Magnetic moments of Sc2Co5B4 (Pbam)

The starting structure is that of Sc2Os5B4 (Pbam), with Os replaced by Co.

VASP relaxed the atoms and the lattice in PBE, with PBE PAW potentials (B, Sc_sv, Co), a 520 eV cutoff, Gaussian smearing of 0.1 eV and 3×3×9 k-points along the computed cell's own vectors. The spins are collinear and spin–orbit coupling is left out, so no moment has an orbital part. An atom's moment is the part within a sphere round it, so the atoms' moments needn't add up to the cell's.

Computing times, on virtual CPUs of a shared server
Method | k-points | Work | Runs | Total CPU time
PBE (VASP) | 3×3×9 | 1 cell of 22 atoms, relaxed | 5 | 2.6 h
A total includes any relaxation, mostly from another method's geometry, and further runs for band edges, spin states, other properties or references, whose cells and meshes can differ.

The PBE formation energy is against the pure elements, each relaxed by the same method, and has no fitted corrections. In a test on known compounds, such values lay typically 0.05 eV per atom from measured enthalpies, and over 0.18 in one case of ten. It doesn't show whether the crystal is stable against other compounds.

The crystal is orthorhombic (Pbam). Its 22-atom cell in JSON:
{"lattice_angstrom": [[7.9989, 0.0, 0.0], [0.0, 9.1181, 0.0], [0.0, 0.0, 2.9923]], "species": ["B", "B", "B", "B", "B", "B", "B", "B", "Sc", "Sc", "Sc", "Sc", "Co", "Co", "Co", "Co", "Co", "Co", "Co", "Co", "Co", "Co"], "fractional": [[0.6445, 0.0989, 0.5], [0.3555, 0.9011, 0.5], [0.5335, 0.4091, 0.5], [0.4665, 0.5909, 0.5], [0.1445, 0.4011, 0.5], [0.8555, 0.5989, 0.5], [0.0335, 0.0909, 0.5], [0.9665, 0.9091, 0.5], [0.836, 0.3182, 0.5], [0.164, 0.6818, 0.5], [0.336, 0.1818, 0.5], [0.664, 0.8182, 0.5], [0.8328, 0.0462, 0.0], [0.1672, 0.9538, 0.0], [0.3328, 0.4538, 0.0], [0.6672, 0.5462, 0.0], [0.5887, 0.2604, 0.0], [0.4113, 0.7396, 0.0], [0.0887, 0.2396, 0.0], [0.9113, 0.7604, 0.0], [0.5, 0.0, 0.0], [0.0, 0.5, 0.0]]}

Spin moments in μB, in the same order of atoms:
PBE: 0.00 0.00 0.00 0.00 0.00 0.00 0.00 0.00 0.00 0.00 0.00 0.00 0.00 0.00 0.00 0.00 0.00 0.00 0.00 0.00 0.00 0.00

Net spin moment of the 22-atom cell: PBE gives 0.00 μB
Formation energy: PBE gives −0.446 eV/atom
Volume: PBE gives 9.92 Å³ per atom

In PBE the state given has no atom with a moment of 0.1 μB or more, and no gap or one of under 0.1 eV. Its spins started with sizes of 2.5 μB on Co. The crystal was first relaxed from a start with parallel spins, and two other patterns of signs were then tried at that geometry. Both ended with much the same moments as the first. An order that wasn't tried may lie lower. The relaxation kept the symmetry of the atoms and their starting spins. Any distortions of under 0.02 Å were then averaged out.